Crystal record: RhNi2Cu (P-6m2)

RhNi2Cu was modelled from RhCo2Cu (P-6m2; itself made from Co by substitution) by replacing Co by Ni.

Method
Structure relaxed by PBE in the program VASP. Relaxed separately: the machine-learned potential PET-OMat-S.

Computing times, on virtual CPUs of a shared server
Method | k-points | One run
PBE (VASP) | 18×18×5 | 3.1 min on 1 CPU
r2SCAN (VASP) | 18×18×5 | 4.2 min on 4 CPUs
PET-OMat-S | n/a | under 1 s on 1 CPU
One run is the wall time to compute the 4-atom cell from scratch, at fixed geometry with those k-points, plus any analysis of its bands, orbitals and charges, which differs between methods.

The plasma energy is the unscreened one, from the bands' slopes on the Fermi surface, which was sampled on a fine grid of its own, and not on the k-mesh. It is not the plasmon's energy, which is shifted by transitions between bands. Among metals that have been measured, Drude fits to optical data mostly come within 10% of such values for simple and noble metals. They are up to about 40% lower for transition metals and their compounds, and lower still for strongly correlated ones. The mean over directions is a root mean square. Bulk RhNi2Cu was computed with parallel spins. At its relaxed geometry under PBE, the lower of two antiparallel starts ends within 15 meV per magnetic atom, so the true order is left open.

Properties
Property | PBE | PET-OMat-S
Formation energy (eV/atom) | 0.065 | 0.069
Spin moment per atom (μB) | 0.43 | n/a
Volume per atom (Å³) | 12.20 | 12.07
Drude plasma energy (mean over directions), in eV | 5.52 | n/a

It has no band gap in PBE, and the states at the Fermi level are mainly Ni d and Rh d.

Stability
At 0 K, PET-OMat-S finds no imaginary vibration in a supercell of 64 atoms. In PBE it is unstable against its elements.

Structure
data_RhNi2Cu
_symmetry_space_group_name_H-M 'P-6m2'
_symmetry_Int_Tables_number 187
_cell_length_a 2.604
_cell_length_b 2.604
_cell_length_c 8.311
_cell_angle_alpha 90
_cell_angle_beta 90
_cell_angle_gamma 120
loop_
_atom_site_label
_atom_site_fract_x
_atom_site_fract_y
_atom_site_fract_z
Ni1 0.6667 0.3333 0.254
Cu1 0.3333 0.6667 0.5
Rh1 0 0 0